Trigonal Mg4PtSi2 from first principles

The starting structure is a calculated one from the Alexandria database (agm006036383).

We optimised the atoms and lattice with plane-wave r2SCAN in our DFT code, keeping the symmetry. For comparison we relaxed it with PBEsol (our DFT code) and the machine-learned potential PET-MAD-S 1.6.

Computing times, on virtual CPUs of a shared AMD EPYC server
Method | k-points | One run
r2SCAN (our DFT code) | 11×11×11 | 74 s on 1 CPU
r2SCAN (VASP) | 11×11×11 | not given
PBEsol (our DFT code) | 11×11×11 | 46 s on 1 CPU
r2SCAN+SOC (our DFT code) | 11×11×11 | 1.7 min on 2 CPUs
MVS (VASP) | 11×11×11 | not given
HISS (our DFT code) | 10×10×10 | 56 s on 16 CPUs
HSE06 (our DFT code) | 10×10×10 | 59 s on 16 CPUs
PET-MAD-S 1.6 | n/a | under 1 s on 1 CPU
One run is the wall time to compute the 7-atom cell from scratch, at fixed geometry with those k-points, plus any analysis of its bands, orbitals and charges, which differs between methods.

The density of states is a broadened average over interpolated bands, and can be 20% or more from the value at the Fermi level itself.

The crystal is trigonal (R-3m). Its primitive cell in extended XYZ format, in Å:
7
Lattice="-4.3979 0 0 -2.1989 -3.8087 0 0 -2.5391 8.4168" pbc="T T T"
Mg -2.199 -3.809 5.109
Mg -4.398 -2.539 3.308
Mg -2.199 -1.27 1.1
Mg -4.398 -5.078 7.317
Si -2.199 -3.809 2.368
Si -4.398 -2.539 6.048
Pt 0 0 0

At 0 K, PBEsol finds no imaginary vibration at the zone centre.

Property | Method and value
Formation energy (eV/atom) | r2SCAN gives −0.359, PBEsol gives −0.319, PET-MAD-S 1.6 gives −0.376
Volume per atom (Å³) | r2SCAN gives 20.14, PBEsol gives 20.04, PET-MAD-S 1.6 gives 20.16
Bulk modulus (GPa) | PBEsol gives 66, PET-MAD-S 1.6 gives 65
Density of states at E_F (states/eV per atom) | r2SCAN gives 0.36, PBEsol gives 0.37
Shear modulus (GPa) | PBEsol gives 35, PET-MAD-S 1.6 gives 38
Debye temperature from elasticity (K) | PBEsol gives 357, PET-MAD-S 1.6 gives 369
Highest phonon at Γ (cm⁻¹) | PBEsol gives 369, PET-MAD-S 1.6 gives 378

It has no band gap in r2SCAN. It has none in HISS or HSE06 either.